Hexagonal BaAuS2 from first principles

BaAuS2 was built from BaAuO2 (P63/mmc) by replacing O by S.

Our DFT code relaxed the cell in PBEsol, with our DFT code's soft PAW datasets, plane waves to 420 eV, Gaussian smearing of 0.1 eV. A copy was also relaxed with the hybrid HSE06 (our DFT code), the machine-learned potential SevenNet-l3i5 and r2SCAN (our DFT code).

Computing times, on virtual CPUs of a shared AMD EPYC server
Method | k-points | One run
PBEsol (our DFT code) | 9×9×3 | 43 s on 1 CPU
r2SCAN (our DFT code) | 9×9×3 | 32 s on 1 CPU
MS1 (VASP) | 9×9×3 | not given
HSE06 (our DFT code) | 7×7×3 | 40 s on 6 CPUs
HSEsol (our DFT code) | 7×7×3 | 35 s on 6 CPUs
SevenNet-l3i5 | n/a | under 1 s on 1 CPU
One run is the wall time to compute the 8-atom cell from scratch, at fixed geometry with those k-points, plus any analysis of its bands, orbitals and charges, which differs between methods.

A machine-learned potential finds that this structure, once disturbed, distorts and gains at least 144 meV per atom. The formation energy's elemental references include the S8 molecule. HSE06 tends to make a metal's bands too wide and its moments too large, so a GGA is often nearer to measurement. The density of states is a broadened average over interpolated bands, and can be 20% or more from the value at the Fermi level itself.

The crystal is hexagonal (P63/mmc). Its primitive cell in extended XYZ format, in Å:
8
Lattice="0 2.522 -4.3683 0 2.522 4.3683 13.2043 0 0" pbc="T T T"
S 1.076 2.522 1.456
S 12.128 2.522 -1.456
S 7.678 2.522 -1.456
S 5.526 2.522 1.456
Ba 0 0 0
Ba 6.602 0 0
Au 3.301 2.522 1.456
Au 9.903 2.522 -1.456

Property | PBEsol | HSE06 | SevenNet-l3i5 | r2SCAN
Formation energy (eV/atom) | −0.857 | −0.900 | −0.944 | −1.021
Volume per atom (Å³) | 36.37 | 37.90 | 38.44 | 37.91
Density of states at E_F (states/eV per atom) | 0.97 | 0.93 | n/a | 1.16
Highest phonon at Γ (cm⁻¹) | 394 | 394 | 382 | 396

It has no band gap in PBEsol, and the states at the Fermi level are mainly S p. It has none in HSE06 or HSEsol either. With 11×11×4 k-points in place of 9×9×3, PBEsol gives a density of states at E_F of 1.09 states/eV per atom.

At 0 K, PBEsol finds almost no stiffness against one strain, though HSE06 finds no imaginary vibration at the zone centre.